Relaxed structures: Ca2Al2O5

In Ca2Al2O5, one O atom in 20 (site 3 of 3) was replaced by P, S or Se. All runs used one cell of 36 atoms, in which the atoms and the lattice relaxed.

Ca2Al2O5 (Ima2), relaxed in r2SCAN+D3(BJ)-ATM:
{"group": "Ima2", "cell": {"a": 14.341, "b": 5.39, "c": 5.213}, "sites": [["Al", "4a", 0, 0, 0.4904], ["Al", "4b", 0.25, 0.5742, 0.0396], ["Ca", "8c", 0.1073, 0.0243, 0.997], ["O", "4b", 0.25, 0.636, 0.3765], ["O", "8c", 0.0105, 0.7476, 0.2415], ["O", "8c", 0.1411, 0.0565, 0.4756]]}

P substituting for O (site 3 of 3) in Ca2Al2O5 (Ima2), 1 in 20, spin-polarized, relaxed in HSE06:
36
Lattice="0.0649 -5.3937 -5.2393 -0.1577 5.4467 -5.2936 7.3575 2.576 -2.5828" pbc="T T T"
O 5.124 2.296 -10.553
Ca 5.733 0.053 -10.457
Al 7.124 2.666 -10.533
O 7.057 3.998 -9.212
O 3.56 3.382 -8.505
P 2.252 0.434 -8.245
O 5.223 5.591 -7.97
Al 7.35 -0.093 -7.89
O 5.471 0.119 -7.924
Ca 5.666 2.452 -7.911
Ca 1.341 2.913 -7.932
Al 7.194 5.303 -7.883
Al 3.631 4.955 -7.671
Al 3.995 -0.67 -7.53
O 7.161 -1.433 -6.556
O 0.053 -1.266 -6.636
O 7.113 3.958 -6.585
O 3.612 4.582 -5.92
O 3.815 -0.862 -5.784
Ca 1.438 5.621 -5.612
O 2.022 -2.877 -5.411
O 5.177 2.311 -5.38
Ca 1.563 0.127 -5.3
O 1.95 2.46 -5.294
Al 7.07 2.624 -5.31
Ca 5.805 0 -5.169
Al 3.679 -2.427 -4.955
Al 3.59 3.055 -5.014
O 0.104 -1.275 -3.981
O 7.169 3.925 -4.001
O -0.032 4.099 -4.011
O 3.749 3.224 -3.217
O 2.264 0.295 -2.703
Ca 1.499 2.576 -2.708
Ca 5.82 2.395 -2.584
O 0.073 -1.287 -1.372

P substituting for O (site 3 of 3) in Ca2Al2O5 (Ima2), 1 in 20, spin-polarized, relaxed in PBEsol:
36
Lattice="0.0668 -5.394 -5.242 -0.158 5.4303 -5.2792 7.318 2.5658 -2.5767" pbc="T T T"
O 5.106 2.265 -10.54
Al 7.079 2.647 -10.517
Ca 5.705 0.03 -10.437
O 7.013 3.976 -9.196
O 3.538 3.35 -8.475
P 2.229 0.424 -8.25
O 5.197 5.584 -7.963
Al 7.326 -0.108 -7.882
O 5.437 0.123 -7.929
Ca 5.64 2.436 -7.889
Ca 1.336 2.881 -7.9
Al 7.166 5.284 -7.869
Al 3.598 4.944 -7.662
Al 3.964 -0.683 -7.523
O 7.109 -1.44 -6.551
O 0.07 -1.268 -6.629
O 7.08 3.942 -6.572
O 3.588 4.582 -5.904
O 3.784 -0.861 -5.762
Ca 1.435 5.597 -5.595
O 2.003 -2.904 -5.424
O 5.161 2.289 -5.375
Ca 1.558 0.127 -5.309
O 1.922 2.451 -5.289
Al 7.075 2.607 -5.301
Ca 5.774 -0.002 -5.17
Al 3.573 3.04 -5.005
Al 3.657 -2.446 -4.948
O 0.121 -1.288 -3.982
O 7.132 3.916 -3.989
O -0.028 4.09 -3.997
O 3.728 3.184 -3.194
O 2.205 0.289 -2.705
Ca 1.488 2.573 -2.706
Ca 5.797 2.393 -2.588
O 0.083 -1.288 -1.366

P substituting for O (site 3 of 3) in Ca2Al2O5 (Ima2), 1 in 20, spin-polarized, relaxed in r2SCAN:
36
Lattice="0.0654 -5.3929 -5.2396 -0.1601 5.4419 -5.2899 7.3579 2.5718 -2.5797" pbc="T T T"
Ca 5.73 0.041 -10.451
O 5.125 2.29 -10.55
Al 7.123 2.659 -10.529
O 7.057 3.989 -9.207
O 3.556 3.377 -8.501
P 2.255 0.431 -8.237
O 5.223 5.584 -7.965
Al 7.354 -0.097 -7.886
O 5.471 0.113 -7.92
Ca 5.663 2.449 -7.902
Ca 1.342 2.903 -7.923
Al 7.196 5.295 -7.877
Al 3.625 4.953 -7.669
Al 3.994 -0.671 -7.526
O 7.163 -1.437 -6.554
O 0.055 -1.267 -6.635
O 7.115 3.95 -6.579
O 3.606 4.577 -5.92
O 3.814 -0.864 -5.779
Ca 1.438 5.61 -5.603
O 2.018 -2.881 -5.41
O 5.178 2.305 -5.376
Ca 1.566 0.124 -5.301
O 1.941 2.463 -5.294
Al 7.082 2.618 -5.304
Ca 5.806 -0.003 -5.169
Al 3.678 -2.431 -4.955
Al 3.588 3.047 -5.012
O 0.106 -1.277 -3.98
O 7.172 3.923 -3.995
O -0.039 4.096 -4.009
O 3.745 3.217 -3.213
O 2.252 0.295 -2.706
Ca 1.497 2.581 -2.706
Ca 5.819 2.397 -2.587
O 0.073 -1.288 -1.37

P substituting for O (site 3 of 3) in Ca2Al2O5 (Ima2), 1 in 20, spin-polarized, relaxed in r2SCAN+D3(BJ)-ATM:
36
Lattice="0.0652 -5.3747 -5.2225 -0.1625 5.4252 -5.2744 7.3398 2.5621 -2.5701" pbc="T T T"
O 5.109 2.282 -10.524
Al 7.109 2.65 -10.494
Ca 5.713 0.039 -10.422
O 7.037 3.974 -9.176
O 3.549 3.361 -8.469
P 2.247 0.434 -8.21
Al 7.332 -0.098 -7.862
O 5.454 0.111 -7.895
Ca 5.649 2.442 -7.876
Ca 1.337 2.896 -7.906
Al 7.186 5.278 -7.854
O 5.21 5.566 -7.935
Al 3.612 4.939 -7.646
Al 3.979 -0.669 -7.5
O 0.055 -1.263 -6.615
O 7.097 3.94 -6.557
O 7.148 -1.431 -6.531
O 3.59 4.568 -5.898
O 3.8 -0.856 -5.753
Ca 1.429 5.594 -5.583
O 2.01 -2.868 -5.395
O 5.165 2.297 -5.358
Ca 1.564 0.122 -5.28
O 1.929 2.458 -5.282
Al 7.066 2.608 -5.287
Ca 5.791 -0.006 -5.148
Al 3.576 3.036 -4.997
Al 3.669 -2.428 -4.937
O 0.104 -1.273 -3.971
O 7.152 3.908 -3.981
O -0.031 4.086 -3.999
O 3.731 3.197 -3.198
O 2.242 0.292 -2.703
Ca 1.491 2.574 -2.695
Ca 5.803 2.389 -2.575
O 0.074 -1.284 -1.367

S substituting for O (site 3 of 3) in Ca2Al2O5 (Ima2), 1 in 20, relaxed in HSE06:
36
Lattice="0.043 -5.4176 -5.2492 -0.1071 5.4283 -5.2603 7.3272 2.6148 -2.5864" pbc="T T T"
Ca 5.727 0.02 -10.47
O 5.135 2.293 -10.528
Al 7.071 2.635 -10.526
O 7.069 3.993 -9.204
O 3.58 3.413 -8.489
S 2.227 0.41 -8.13
O 5.183 5.622 -7.985
Al 7.331 -0.087 -7.896
O 5.433 0.132 -7.933
Ca 5.663 2.468 -7.856
Ca 1.42 2.845 -7.885
Al 7.202 5.318 -7.876
Al 3.599 4.977 -7.651
Al 3.96 -0.657 -7.554
O 7.148 -1.444 -6.574
O 0.074 -1.306 -6.628
O 7.124 3.975 -6.586
O 3.601 4.619 -5.89
O 3.772 -0.839 -5.811
Ca 1.46 5.58 -5.453
O 2.038 -2.935 -5.399
O 5.189 2.343 -5.382
Ca 1.554 0.133 -5.317
O 1.972 2.464 -5.277
Al 7.235 2.652 -5.303
Ca 5.779 0.058 -5.195
Al 3.661 -2.395 -4.966
Al 3.608 3.065 -5.013
O 0.131 -1.319 -3.986
O 7.176 3.961 -3.989
O -0.052 4.053 -3.994
O 3.748 3.259 -3.218
O 2.122 0.263 -2.701
Ca 1.511 2.634 -2.692
Ca 5.801 2.426 -2.645
O 0.097 -1.312 -1.366

S substituting for O (site 3 of 3) in Ca2Al2O5 (Ima2), 1 in 20, relaxed in PBEsol:
36
Lattice="0.0418 -5.4112 -5.2429 -0.1066 5.4182 -5.2502 7.3061 2.6108 -2.5807" pbc="T T T"
Ca 5.711 0.016 -10.454
O 5.123 2.275 -10.518
Al 7.056 2.628 -10.508
O 7.049 3.982 -9.188
O 3.566 3.391 -8.458
S 2.211 0.41 -8.122
O 5.172 5.619 -7.981
O 5.415 0.147 -7.926
Ca 1.413 2.833 -7.872
Al 7.194 5.31 -7.864
Ca 5.65 2.464 -7.836
Al 3.58 4.976 -7.64
Al 3.946 -0.659 -7.538
O 7.122 -1.44 -6.563
O 0.085 -1.306 -6.617
O 7.102 3.971 -6.576
O 3.584 4.628 -5.868
O 3.751 -0.825 -5.784
O 2.022 -2.947 -5.403
O 5.181 2.328 -5.379
Ca 1.453 5.569 -5.437
Al 0.01 -2.698 -5.302
Ca 1.548 0.131 -5.317
O 1.953 2.453 -5.275
Al 7.24 2.649 -5.292
Ca 5.763 0.06 -5.185
Al 3.647 -2.403 -4.955
Al 3.598 3.054 -5.006
O 0.141 -1.32 -3.983
O -0.043 4.047 -3.985
O 7.152 3.958 -3.976
O 3.731 3.233 -3.199
O 2.087 0.268 -2.7
Ca 1.504 2.633 -2.685
Ca 5.788 2.422 -2.642
O 0.103 -1.31 -1.363

S substituting for O (site 3 of 3) in Ca2Al2O5 (Ima2), 1 in 20, relaxed in r2SCAN:
36
Lattice="0.0445 -5.4136 -5.2466 -0.1104 5.4246 -5.2579 7.3328 2.6098 -2.5838" pbc="T T T"
Ca 5.728 0.012 -10.464
O 5.138 2.289 -10.525
Al 7.076 2.63 -10.52
O 7.076 3.986 -9.198
O 3.578 3.41 -8.485
S 2.236 0.411 -8.125
O 5.188 5.614 -7.979
O 5.439 0.127 -7.927
Ca 5.663 2.467 -7.85
Ca 1.419 2.842 -7.881
Al 7.21 5.312 -7.871
Al 3.597 4.976 -7.648
Al 3.964 -0.66 -7.548
O 7.158 -1.445 -6.568
O 0.073 -1.305 -6.624
O 7.131 3.97 -6.582
O 3.597 4.617 -5.887
O 3.774 -0.839 -5.805
O 2.035 -2.934 -5.397
O 5.191 2.338 -5.379
Ca 1.457 5.572 -5.447
Al 0.006 -2.698 -5.306
Ca 1.557 0.128 -5.316
O 1.964 2.466 -5.277
Al 7.249 2.648 -5.298
Ca 5.784 0.054 -5.192
Al 3.663 -2.399 -4.964
Al 3.607 3.058 -5.011
O 0.13 -1.317 -3.984
O 7.183 3.958 -3.984
O -0.055 4.053 -3.992
O 3.747 3.249 -3.214
O 2.115 0.262 -2.702
Ca 1.51 2.637 -2.69
Ca 5.804 2.426 -2.645
O 0.096 -1.311 -1.365

S substituting for O (site 3 of 3) in Ca2Al2O5 (Ima2), 1 in 20, relaxed in r2SCAN+D3(BJ)-ATM:
36
Lattice="0.0447 -5.3968 -5.2308 -0.1124 5.4073 -5.2416 7.317 2.5998 -2.5746" pbc="T T T"
O 5.124 2.281 -10.496
Al 7.066 2.62 -10.487
Ca 5.715 0.011 -10.43
O 7.061 3.971 -9.17
O 3.572 3.393 -8.452
S 2.229 0.411 -8.102
O 5.181 5.593 -7.954
O 5.425 0.124 -7.902
Ca 1.415 2.837 -7.855
Ca 5.651 2.457 -7.831
Al 7.19 5.294 -7.846
Al 3.59 4.962 -7.625
Al 3.951 -0.659 -7.524
O 0.077 -1.3 -6.605
O 7.111 3.955 -6.561
O 7.145 -1.441 -6.548
O 3.588 4.605 -5.864
O 3.761 -0.833 -5.781
O 2.027 -2.923 -5.384
O 5.184 2.329 -5.361
Ca 1.452 5.553 -5.434
Al 0.007 -2.69 -5.291
Ca 1.555 0.128 -5.293
O 1.958 2.459 -5.264
Al 7.217 2.636 -5.281
Ca 5.772 0.046 -5.177
Al 3.599 3.045 -4.994
Al 3.654 -2.396 -4.947
O 0.129 -1.314 -3.973
O 7.164 3.943 -3.971
O -0.05 4.041 -3.978
O 3.736 3.23 -3.199
O 2.115 0.264 -2.698
Ca 1.506 2.624 -2.684
Ca 5.791 2.419 -2.63
O 0.094 -1.306 -1.361

Se substituting for O (site 3 of 3) in Ca2Al2O5 (Ima2), 1 in 20, relaxed in HSE06:
36
Lattice="0.0579 -5.4249 -5.2566 -0.1417 5.4394 -5.2716 7.3787 2.5874 -2.5784" pbc="T T T"
Ca 5.758 0.013 -10.456
O 5.138 2.271 -10.524
Al 7.12 2.616 -10.533
O 7.102 3.979 -9.212
O 3.594 3.418 -8.508
Se 2.297 0.477 -8.201
O 5.24 5.592 -7.982
O 5.503 0.08 -7.926
Ca 5.671 2.423 -7.906
Ca 1.401 2.958 -7.873
Al 7.187 5.294 -7.868
Al 3.651 4.97 -7.658
Al 4.036 -0.719 -7.543
O 7.199 -1.483 -6.576
O 0.061 -1.292 -6.633
O 7.128 3.938 -6.59
O 3.631 4.59 -5.902
O 3.818 -0.877 -5.809
Ca 1.443 5.597 -5.566
O 2.032 -2.915 -5.419
O 5.198 2.305 -5.383
Al 0.012 -2.705 -5.314
Ca 1.553 0.137 -5.282
O 1.963 2.475 -5.255
Al 7.097 2.623 -5.308
Ca 5.831 -0.017 -5.188
Al 3.679 -2.43 -4.963
Al 3.614 3.051 -5.005
O 0.107 -1.309 -3.978
O 7.203 3.934 -4.001
O -0.094 4.053 -3.989
O 3.788 3.218 -3.211
O 2.249 0.288 -2.698
Ca 1.506 2.608 -2.716
Ca 5.846 2.393 -2.597
O 0.064 -1.292 -1.369

Se substituting for O (site 3 of 3) in Ca2Al2O5 (Ima2), 1 in 20, relaxed in PBEsol:
36
Lattice="0.0553 -5.4207 -5.2525 -0.1408 5.4266 -5.2586 7.3482 2.583 -2.5706" pbc="T T T"
O 5.122 2.255 -10.505
Al 7.096 2.604 -10.512
Ca 5.732 0.005 -10.433
O 7.079 3.967 -9.194
O 3.573 3.394 -8.474
Se 2.281 0.478 -8.202
O 5.218 5.587 -7.978
O 5.477 0.092 -7.918
Ca 5.651 2.417 -7.887
Al 7.172 5.285 -7.852
Ca 1.396 2.943 -7.848
Al 3.623 4.968 -7.646
Al 4.013 -0.725 -7.524
O 7.162 -1.484 -6.566
O 0.072 -1.293 -6.62
O 7.102 3.929 -6.578
O 3.609 4.596 -5.88
O 3.787 -0.864 -5.779
Ca 1.438 5.583 -5.553
O 2.015 -2.932 -5.43
O 5.185 2.29 -5.377
Al 0.021 -2.704 -5.307
Ca 1.544 0.134 -5.283
O 1.939 2.465 -5.251
Al 7.098 2.616 -5.295
Ca 5.808 -0.017 -5.18
Al 3.658 -2.441 -4.951
Al 3.6 3.039 -4.996
O 0.12 -1.316 -3.974
O 7.171 3.932 -3.988
O -0.089 4.043 -3.975
O 3.765 3.189 -3.188
O 2.193 0.284 -2.696
Ca 1.495 2.602 -2.71
Ca 5.826 2.391 -2.593
O 0.07 -1.29 -1.363

Se substituting for O (site 3 of 3) in Ca2Al2O5 (Ima2), 1 in 20, relaxed in r2SCAN:
36
Lattice="0.059 -5.4212 -5.2532 -0.1447 5.436 -5.2685 7.3809 2.583 -2.5756" pbc="T T T"
O 5.139 2.27 -10.519
Al 7.122 2.611 -10.524
Ca 5.756 0.005 -10.448
O 7.107 3.972 -9.204
O 3.591 3.417 -8.504
Se 2.305 0.478 -8.194
O 5.241 5.585 -7.975
O 5.507 0.074 -7.919
Ca 5.668 2.422 -7.898
Ca 1.401 2.953 -7.866
Al 7.194 5.289 -7.862
Al 3.647 4.97 -7.655
Al 4.037 -0.721 -7.536
O 7.206 -1.485 -6.57
O 0.06 -1.291 -6.628
O 7.132 3.933 -6.585
O 3.625 4.587 -5.9
O 3.817 -0.875 -5.802
Ca 1.441 5.59 -5.559
O 2.03 -2.914 -5.417
O 5.199 2.301 -5.378
Al 0.016 -2.702 -5.309
Ca 1.555 0.132 -5.28
O 1.953 2.477 -5.256
Al 7.106 2.619 -5.302
Ca 5.833 -0.02 -5.184
Al 3.68 -2.432 -4.961
Al 3.611 3.043 -5.004
O 0.107 -1.308 -3.975
O 7.206 3.932 -3.996
O -0.097 4.052 -3.985
O 3.785 3.209 -3.207
O 2.239 0.288 -2.7
Ca 1.503 2.611 -2.713
Ca 5.846 2.394 -2.597
O 0.063 -1.291 -1.367

Se substituting for O (site 3 of 3) in Ca2Al2O5 (Ima2), 1 in 20, relaxed in r2SCAN+D3(BJ)-ATM:
36
Lattice="0.0586 -5.402 -5.2359 -0.1454 5.4163 -5.2508 7.3602 2.5731 -2.5659" pbc="T T T"
O 5.126 2.261 -10.491
Al 7.107 2.6 -10.488
Ca 5.739 0.003 -10.417
O 7.086 3.955 -9.174
O 3.582 3.399 -8.468
Se 2.301 0.48 -8.166
O 5.491 0.072 -7.894
Ca 5.653 2.414 -7.871
O 5.227 5.566 -7.946
Ca 1.396 2.944 -7.844
Al 7.181 5.27 -7.838
Al 3.634 4.955 -7.629
Al 4.022 -0.72 -7.508
O 0.063 -1.288 -6.607
O 7.11 3.921 -6.561
O 7.19 -1.479 -6.545
O 3.61 4.577 -5.873
O 3.801 -0.867 -5.774
Ca 1.433 5.566 -5.535
O 2.022 -2.904 -5.402
O 5.184 2.293 -5.362
Al 0.016 -2.693 -5.294
Ca 1.554 0.129 -5.259
Al 7.091 2.608 -5.284
Ca 5.817 -0.022 -5.166
O 1.939 2.471 -5.24
Al 3.597 3.03 -4.986
Al 3.669 -2.429 -4.941
O 0.106 -1.304 -3.965
O 7.184 3.916 -3.98
O -0.088 4.042 -3.975
O 3.767 3.188 -3.189
O 2.225 0.284 -2.698
Ca 1.496 2.602 -2.702
Ca 5.829 2.387 -2.585
O 0.063 -1.286 -1.364
